Relaxed structures: Ru2Rh

The amount of Pd in Ru2Rh was varied, by putting it in place of one Rh atom (site 4 of 4) in cells of 36 and 12 atoms. In each cell the atoms and the lattice relaxed.

Ru2Rh (P3m1), relaxed in PBEsol (VASP):
{"group": "P3m1", "cell": {"a": 2.692, "c": 25.563}, "sites": [["Rh", "1a", 0, 0, 0.1251], ["Rh", "1a", 0, 0, 0.6262], ["Rh", "1a", 0, 0, 0.9585], ["Rh", "1c", "2/3", "1/3", 0.5401], ["Ru", "1a", 0, 0, 0.2918], ["Ru", "1a", 0, 0, 0.457], ["Ru", "1a", 0, 0, 0.7917], ["Ru", "1c", "2/3", "1/3", 0.0418], ["Ru", "1c", "2/3", "1/3", 0.2094], ["Ru", "1c", "2/3", "1/3", 0.3749], ["Ru", "1c", "2/3", "1/3", 0.7097], ["Ru", "1c", "2/3", "1/3", 0.8736]]}

Ru2Rh (P3m1), relaxed in r2SCAN (GPAW):
{"group": "P3m1", "cell": {"a": 2.713, "c": 25.743}, "sites": [["Rh", "1a", 0, 0, 0.1253], ["Rh", "1a", 0, 0, 0.6265], ["Rh", "1a", 0, 0, 0.9585], ["Rh", "1c", "2/3", "1/3", 0.5397], ["Ru", "1a", 0, 0, 0.2918], ["Ru", "1a", 0, 0, 0.4566], ["Ru", "1a", 0, 0, 0.7917], ["Ru", "1c", "2/3", "1/3", 0.0419], ["Ru", "1c", "2/3", "1/3", 0.2097], ["Ru", "1c", "2/3", "1/3", 0.3747], ["Ru", "1c", "2/3", "1/3", 0.7102], ["Ru", "1c", "2/3", "1/3", 0.8733]]}

Ru2Rh (P3m1), relaxed in MS-B86bl (VASP):
{"group": "P3m1", "cell": {"a": 2.702, "c": 25.659}, "sites": [["Rh", "1a", 0, 0, 0.1251], ["Rh", "1a", 0, 0, 0.6264], ["Rh", "1a", 0, 0, 0.9585], ["Rh", "1c", "2/3", "1/3", 0.5402], ["Ru", "1a", 0, 0, 0.2917], ["Ru", "1a", 0, 0, 0.4569], ["Ru", "1a", 0, 0, 0.7917], ["Ru", "1c", "2/3", "1/3", 0.0418], ["Ru", "1c", "2/3", "1/3", 0.2094], ["Ru", "1c", "2/3", "1/3", 0.3748], ["Ru", "1c", "2/3", "1/3", 0.7099], ["Ru", "1c", "2/3", "1/3", 0.8736]]}

Pd substituting for Rh (site 4 of 4) in Ru2Rh (P3m1), 8.33% Pd, relaxed in PBEsol (VASP):
{"group": "P31m", "cell": {"a": 4.664, "c": 25.617}, "sites": [["Pd", "1a", 0, 0, 0.0418], ["Rh", "1a", 0, 0, 0.3739], ["Rh", "1a", 0, 0, 0.8744], ["Rh", "2b", "1/3", "2/3", 0.0413], ["Rh", "2b", "1/3", "2/3", 0.374], ["Rh", "2b", "1/3", "2/3", 0.8743], ["Rh", "3c", 0, 0.3333, 0.4602], ["Ru", "1a", 0, 0, 0.2086], ["Ru", "1a", 0, 0, 0.5431], ["Ru", "1a", 0, 0, 0.7081], ["Ru", "2b", "1/3", "2/3", 0.2088], ["Ru", "2b", "1/3", "2/3", 0.5431], ["Ru", "2b", "1/3", "2/3", 0.7081], ["Ru", "3c", 0, 0.3331, 0.7902], ["Ru", "3c", 0, 0.3332, 0.2905], ["Ru", "3c", 0, 0.3335, 0.625], ["Ru", "3c", 0, 0.3337, 0.9571], ["Ru", "3c", 0, 0.3347, 0.1274]]}

Pd substituting for Rh (site 4 of 4) in Ru2Rh (P3m1), 25% Pd, relaxed in PBEsol (VASP):
12
Lattice="2.6961 0 0 -1.3481 2.3349 0 0 0 25.6627" pbc="T T T"
Ru 1.348 0.778 1.15
Rh 0 0 3.244
Ru 1.348 0.778 5.405
Ru 0 0 7.506
Ru 1.348 0.778 9.633
Ru 0 0 11.729
Rh 1.348 0.778 13.848
Rh 0 0 16.05
Ru 1.348 0.778 18.189
Ru 0 0 20.282
Ru 1.348 0.778 22.345
Pd 0 0 24.595

Pd substituting for Rh (site 4 of 4) in Ru2Rh (P3m1), 25% Pd, relaxed in r2SCAN (GPAW):
12
Lattice="2.7169 0 0 -1.3584 2.3529 0 0 0 25.8477" pbc="T T T"
Ru 1.358 0.784 1.166
Rh 0 0 3.272
Ru 1.358 0.784 5.453
Ru 0 0 7.562
Ru 1.358 0.784 9.699
Ru 0 0 11.802
Rh 1.358 0.784 13.937
Rh 0 0 16.171
Ru 1.358 0.784 18.328
Ru 0 0 20.429
Ru 1.358 0.784 22.495
Pd 0 0 24.772

Pd substituting for Rh (site 4 of 4) in Ru2Rh (P3m1), 25% Pd, relaxed in r2SCAN-L (VASP):
12
Lattice="2.7285 0 0 -1.3642 2.3629 0 0 0 25.9784" pbc="T T T"
Ru 1.364 0.788 1.174
Rh 0 0 3.292
Ru 1.364 0.788 5.48
Ru 0 0 7.602
Ru 1.364 0.788 9.751
Ru 0 0 11.868
Rh 1.364 0.788 14.012
Rh 0 0 16.246
Ru 1.364 0.788 18.412
Ru 0 0 20.527
Ru 1.364 0.788 22.609
Pd 0 0 24.898
